Relaxed structures: Hf2C

In Hf2C, one Hf atom in 32 was replaced by Ti, Zr or Nb. All runs used one cell of 48 atoms, in which the atoms and the lattice relaxed.

Hf2C (Fd-3m), relaxed in r2SCAN+SOC:
{"group": "Fd-3m", "origin": 2, "cell": {"a": 9.236}, "sites": [["C", "16d", 0, 0, 0.5], ["Hf", "32e", 0.0054, 0.0054, 0.7446]]}

Hf2C (Fd-3m), relaxed in r2SCAN0:
{"group": "Fd-3m", "origin": 2, "cell": {"a": 9.245}, "sites": [["C", "16d", 0, 0, 0.5], ["Hf", "32e", 0.006, 0.006, 0.744]]}

Hf2C (Fd-3m), relaxed in HSE06:
{"group": "Fd-3m", "origin": 2, "cell": {"a": 9.255}, "sites": [["C", "16d", 0, 0, 0.5], ["Hf", "32e", 0.0059, 0.0059, 0.7441]]}

Ti substituting for Hf in Hf2C (Fd-3m), 1 in 32, relaxed in r2SCAN:
{"group": "R3m", "cell": {"a": 13.044, "c": 15.996}, "sites": [["C", "3a", 0, 0, 0.6248], ["C", "9b", 0.0009, 0.5004, 0.625], ["C", "9b", 0.0819, 0.1639, 0.7932], ["C", "9b", 0.1667, 0.0834, 0.4583], ["C", "18c", 0.0831, 0.4163, 0.7919], ["Hf", "3a", 0, 0, 0.3804], ["Hf", "9b", 0.0001, 0.5, 0.8695], ["Hf", "9b", 0.0015, 0.5008, 0.3808], ["Hf", "9b", 0.0798, 0.1597, 0.54], ["Hf", "9b", 0.0865, 0.173, 0.043], ["Hf", "9b", 0.1592, 0.0796, 0.7102], ["Hf", "9b", 0.1744, 0.0872, 0.2064], ["Hf", "18c", 0.0065, 0.2521, 0.8735], ["Hf", "18c", 0.0866, 0.4128, 0.0435], ["Ti", "3a", 0, 0, 0.8621]]}

Ti substituting for Hf in Hf2C (Fd-3m), 1 in 32, relaxed in PBEsol:
{"group": "R3m", "cell": {"a": 12.946, "c": 15.877}, "sites": [["C", "3a", 0, 0, 0.6249], ["C", "9b", 0.0008, 0.5004, 0.625], ["C", "9b", 0.0819, 0.1639, 0.7931], ["C", "9b", 0.1667, 0.0834, 0.4583], ["C", "18c", 0.0832, 0.4163, 0.7918], ["Hf", "3a", 0, 0, 0.3801], ["Hf", "9b", 0.0001, 0.5, 0.8698], ["Hf", "9b", 0.0016, 0.5008, 0.3806], ["Hf", "9b", 0.08, 0.16, 0.54], ["Hf", "9b", 0.0863, 0.1727, 0.0429], ["Hf", "9b", 0.1595, 0.0798, 0.7102], ["Hf", "9b", 0.174, 0.087, 0.2065], ["Hf", "18c", 0.0062, 0.252, 0.8736], ["Hf", "18c", 0.0865, 0.413, 0.0434], ["Ti", "3a", 0, 0, 0.8623]]}

Ti substituting for Hf in Hf2C (Fd-3m), 1 in 32, relaxed in r2SCAN+SOC:
{"group": "R3m", "cell": {"a": 13.034, "c": 15.98}, "sites": [["C", "3a", 0, 0, 0.6248], ["C", "9b", 0.0009, 0.5004, 0.625], ["C", "9b", 0.082, 0.1639, 0.7932], ["C", "9b", 0.1667, 0.0834, 0.4583], ["C", "18c", 0.0831, 0.4163, 0.7919], ["Hf", "3a", 0, 0, 0.3803], ["Hf", "9b", 0.0001, 0.5, 0.8696], ["Hf", "9b", 0.0015, 0.5008, 0.3807], ["Hf", "9b", 0.0799, 0.1598, 0.54], ["Hf", "9b", 0.0865, 0.1729, 0.043], ["Hf", "9b", 0.1592, 0.0796, 0.7102], ["Hf", "9b", 0.1743, 0.0871, 0.2064], ["Hf", "18c", 0.0065, 0.2521, 0.8736], ["Hf", "18c", 0.0866, 0.4129, 0.0435], ["Ti", "3a", 0, 0, 0.8623]]}

Ti substituting for Hf in Hf2C (Fd-3m), 1 in 32, relaxed in r2SCAN0:
{"group": "R3m", "cell": {"a": 13.044, "c": 15.997}, "sites": [["C", "3a", 0, 0, 0.6247], ["C", "9b", 0.0009, 0.5004, 0.625], ["C", "9b", 0.0816, 0.1633, 0.7934], ["C", "9b", 0.1668, 0.0834, 0.4582], ["C", "18c", 0.0831, 0.4162, 0.7919], ["Hf", "3a", 0, 0, 0.3809], ["Hf", "9b", 0.0001, 0.5001, 0.869], ["Hf", "9b", 0.0018, 0.5009, 0.3814], ["Hf", "9b", 0.0795, 0.1589, 0.5397], ["Hf", "9b", 0.0868, 0.1736, 0.0432], ["Hf", "9b", 0.1584, 0.0792, 0.7102], ["Hf", "9b", 0.1752, 0.0876, 0.2061], ["Hf", "18c", 0.0072, 0.2525, 0.8734], ["Hf", "18c", 0.0869, 0.4124, 0.0438], ["Ti", "3a", 0, 0, 0.861]]}

Ti substituting for Hf in Hf2C (Fd-3m), 1 in 32, relaxed in HSE06:
{"group": "R3m", "cell": {"a": 13.057, "c": 16.015}, "sites": [["C", "3a", 0, 0, 0.6247], ["C", "9b", 0.0008, 0.5004, 0.625], ["C", "9b", 0.0817, 0.1633, 0.7934], ["C", "9b", 0.1668, 0.0834, 0.4582], ["C", "18c", 0.0831, 0.4162, 0.7919], ["Hf", "3a", 0, 0, 0.3808], ["Hf", "9b", 0.0001, 0.5001, 0.8691], ["Hf", "9b", 0.0018, 0.5009, 0.3813], ["Hf", "9b", 0.0795, 0.1591, 0.5398], ["Hf", "9b", 0.0868, 0.1736, 0.0432], ["Hf", "9b", 0.1585, 0.0793, 0.7102], ["Hf", "9b", 0.1751, 0.0875, 0.2062], ["Hf", "18c", 0.0071, 0.2523, 0.8735], ["Hf", "18c", 0.0869, 0.4125, 0.0437], ["Ti", "3a", 0, 0, 0.861]]}

Zr substituting for Hf in Hf2C (Fd-3m), 1 in 32, relaxed in r2SCAN:
{"group": "R3m", "cell": {"a": 13.084, "c": 16.015}, "sites": [["C", "3a", 0, 0, 0.6252], ["C", "9b", 0.0841, 0.1681, 0.7909], ["C", "9b", 0.1666, 0.0833, 0.4584], ["C", "9b", 0.1667, 0.3335, 0.9584], ["C", "18c", 0.0001, 0.25, 0.125], ["Hf", "3a", 0, 0, 0.3806], ["Hf", "9b", 0.0796, 0.1593, 0.5398], ["Hf", "9b", 0.0872, 0.1744, 0.0438], ["Hf", "9b", 0.1593, 0.0797, 0.7103], ["Hf", "9b", 0.1667, 0.3335, 0.203], ["Hf", "9b", 0.1672, 0.3343, 0.7135], ["Hf", "9b", 0.1738, 0.0869, 0.2066], ["Hf", "18c", 0.0076, 0.2541, 0.873], ["Hf", "18c", 0.0871, 0.4132, 0.0436], ["Zr", "3a", 0, 0, 0.8706]]}

Zr substituting for Hf in Hf2C (Fd-3m), 1 in 32, relaxed in PBEsol:
{"group": "R3m", "cell": {"a": 12.984, "c": 15.894}, "sites": [["C", "3a", 0, 0, 0.6251], ["C", "9b", 0.084, 0.1679, 0.791], ["C", "9b", 0.1666, 0.0833, 0.4584], ["C", "9b", 0.1667, 0.3335, 0.9584], ["C", "18c", 0.0001, 0.25, 0.125], ["Hf", "3a", 0, 0, 0.3803], ["Hf", "9b", 0.0798, 0.1596, 0.5399], ["Hf", "9b", 0.087, 0.174, 0.0437], ["Hf", "9b", 0.1597, 0.0798, 0.7102], ["Hf", "9b", 0.1667, 0.3335, 0.2032], ["Hf", "9b", 0.1671, 0.3342, 0.7133], ["Hf", "9b", 0.1735, 0.0867, 0.2067], ["Hf", "18c", 0.0073, 0.2539, 0.8731], ["Hf", "18c", 0.0869, 0.4133, 0.0435], ["Zr", "3a", 0, 0, 0.8706]]}

Zr substituting for Hf in Hf2C (Fd-3m), 1 in 32, relaxed in r2SCAN+SOC:
{"group": "R3m", "cell": {"a": 13.073, "c": 16.0}, "sites": [["C", "3a", 0, 0, 0.6252], ["C", "9b", 0.0841, 0.1682, 0.7908], ["C", "9b", 0.1666, 0.0833, 0.4584], ["C", "9b", 0.1667, 0.3335, 0.9584], ["C", "18c", 0.0001, 0.25, 0.125], ["Hf", "3a", 0, 0, 0.3805], ["Hf", "9b", 0.0797, 0.1594, 0.5398], ["Hf", "9b", 0.0872, 0.1743, 0.0438], ["Hf", "9b", 0.1594, 0.0797, 0.7103], ["Hf", "9b", 0.1667, 0.3335, 0.203], ["Hf", "9b", 0.1672, 0.3343, 0.7135], ["Hf", "9b", 0.1737, 0.0868, 0.2067], ["Hf", "18c", 0.0076, 0.2541, 0.873], ["Hf", "18c", 0.0871, 0.4132, 0.0435], ["Zr", "3a", 0, 0, 0.8707]]}

Zr substituting for Hf in Hf2C (Fd-3m), 1 in 32, relaxed in HSE06:
{"group": "R3m", "cell": {"a": 13.097, "c": 16.034}, "sites": [["C", "3a", 0, 0, 0.6251], ["C", "9b", 0.0839, 0.1678, 0.7911], ["C", "9b", 0.1666, 0.0833, 0.4584], ["C", "9b", 0.1667, 0.3335, 0.9584], ["C", "18c", 0.0001, 0.25, 0.1251], ["Hf", "3a", 0, 0, 0.381], ["Hf", "9b", 0.0793, 0.1587, 0.5397], ["Hf", "9b", 0.0874, 0.1749, 0.0439], ["Hf", "9b", 0.1587, 0.0794, 0.7104], ["Hf", "9b", 0.1667, 0.3335, 0.2025], ["Hf", "9b", 0.1671, 0.3341, 0.7141], ["Hf", "9b", 0.1745, 0.0872, 0.2065], ["Hf", "18c", 0.0082, 0.2543, 0.8729], ["Hf", "18c", 0.0874, 0.4128, 0.0437], ["Zr", "3a", 0, 0, 0.8696]]}

Nb substituting for Hf in Hf2C (Fd-3m), 1 in 32, relaxed in r2SCAN:
{"group": "R3m", "cell": {"a": 13.054, "c": 15.993}, "sites": [["C", "3a", 0, 0, 0.6251], ["C", "9b", 0.0002, 0.5001, 0.6251], ["C", "9b", 0.0825, 0.1651, 0.7923], ["C", "9b", 0.1667, 0.0833, 0.4583], ["C", "18c", 0.0836, 0.4167, 0.7918], ["Hf", "3a", 0, 0, 0.3805], ["Hf", "9b", 0.0001, 0.5, 0.8694], ["Hf", "9b", 0.0021, 0.501, 0.3811], ["Hf", "9b", 0.0798, 0.1596, 0.5398], ["Hf", "9b", 0.0864, 0.1729, 0.0425], ["Hf", "9b", 0.1597, 0.0799, 0.71], ["Hf", "9b", 0.1741, 0.0871, 0.2065], ["Hf", "18c", 0.0068, 0.2529, 0.8737], ["Hf", "18c", 0.0867, 0.4128, 0.0436], ["Nb", "3a", 0, 0, 0.8648]]}

Nb substituting for Hf in Hf2C (Fd-3m), 1 in 32, relaxed in PBEsol:
{"group": "R3m", "cell": {"a": 12.955, "c": 15.875}, "sites": [["C", "3a", 0, 0, 0.6251], ["C", "9b", 0.0002, 0.5001, 0.6251], ["C", "9b", 0.0825, 0.165, 0.7924], ["C", "9b", 0.1667, 0.0833, 0.4583], ["C", "18c", 0.0836, 0.4167, 0.7918], ["Hf", "3a", 0, 0, 0.3802], ["Hf", "9b", 0.0001, 0.5001, 0.8696], ["Hf", "9b", 0.0021, 0.5011, 0.3808], ["Hf", "9b", 0.08, 0.1599, 0.5399], ["Hf", "9b", 0.0863, 0.1725, 0.0424], ["Hf", "9b", 0.1601, 0.08, 0.7099], ["Hf", "9b", 0.1737, 0.0869, 0.2066], ["Hf", "18c", 0.0064, 0.2528, 0.8738], ["Hf", "18c", 0.0865, 0.413, 0.0435], ["Nb", "3a", 0, 0, 0.8649]]}

Nb substituting for Hf in Hf2C (Fd-3m), 1 in 32, relaxed in r2SCAN+SOC:
{"group": "R3m", "cell": {"a": 13.041, "c": 15.98}, "sites": [["C", "3a", 0, 0, 0.6252], ["C", "9b", 0.0002, 0.5001, 0.6251], ["C", "9b", 0.0825, 0.1651, 0.7923], ["C", "9b", 0.1667, 0.0833, 0.4583], ["C", "18c", 0.0836, 0.4167, 0.7918], ["Hf", "3a", 0, 0, 0.3805], ["Hf", "9b", 0.0001, 0.5, 0.8694], ["Hf", "9b", 0.002, 0.501, 0.381], ["Hf", "9b", 0.0798, 0.1597, 0.5399], ["Hf", "9b", 0.0864, 0.1728, 0.0425], ["Hf", "9b", 0.1598, 0.0799, 0.7099], ["Hf", "9b", 0.1741, 0.087, 0.2065], ["Hf", "18c", 0.0067, 0.253, 0.8737], ["Hf", "18c", 0.0866, 0.4128, 0.0436], ["Nb", "3a", 0, 0, 0.8649]]}
